Monoclinic Li2AlGaI8 from first principles

This crystal was modelled from LiGaI4 (I-4) by replacing 50% of the Ga by Al in an ordered pattern.

Method
Structure relaxed by r2SCAN in our DFT code. Also run on that structure: the hybrid HSE06 (VASP). Relaxed separately: PBEsol (our DFT code).

Computing times, on virtual CPUs of a shared AMD EPYC server
Method | k-points | One run
r2SCAN (our DFT code) | 4×4×3 | 1.8 min on 1 CPU
PBEsol (our DFT code) | 4×4×3 | 90 s on 1 CPU
r2SCAN+D3(BJ) (our DFT code) | 4×4×3 | 65 s on 1 CPU
LMBJ (VASP) | 4×4×3 | not given
HSE06 (VASP) | 2×2×2 | not given
HSEsol (VASP) | 2×2×2 | not given
One run is the wall time to compute the 12-atom cell from scratch, at fixed geometry with those k-points, plus any analysis of its bands, orbitals and charges, which differs between methods.

Spin-orbit coupling is left out of the properties listed below, though the crystal holds I. The formation energy's elemental references include the I2 molecule.

Properties
Method | Band gap (eV) | Formation energy (eV/atom) | Volume per atom (Å³) | Bulk modulus (GPa)
r2SCAN | 3.15 | −1.100 | 41.30 | n/a
HSE06 | 3.83 | n/a | n/a | n/a
PBEsol | 2.66 | −0.994 | 38.99 | 6

In r2SCAN the gap is direct in this ordered cell; the valence edge is mainly I p; the conduction edge is mainly I p and Ga s. The machine-learned potential PET-OMat-S disagrees on the volume per atom, giving 44.89 Å³.

Stability
At 0 K, r2SCAN finds a vibration that is very soft or unstable, though PBEsol in the program VASP finds no imaginary vibration at the zone centre.

Structure
data_Li2AlGaI8
_symmetry_space_group_name_H-M 'C2'
_symmetry_Int_Tables_number 5
_cell_length_a 9.285
_cell_length_b 11.496
_cell_length_c 9.286
_cell_angle_alpha 90
_cell_angle_beta 90
_cell_angle_gamma 90
loop_
_atom_site_label
_atom_site_fract_x
_atom_site_fract_y
_atom_site_fract_z
Li1 0.2496 0.25 0.2491
Al1 0 0.5004 0.5
Ga1 0 0.9997 0
I1 0.0063 0.376 0.7281
I2 0.0073 0.8735 0.2288
I3 0.2721 0.1252 0.5061
I4 0.2709 0.6252 0.0075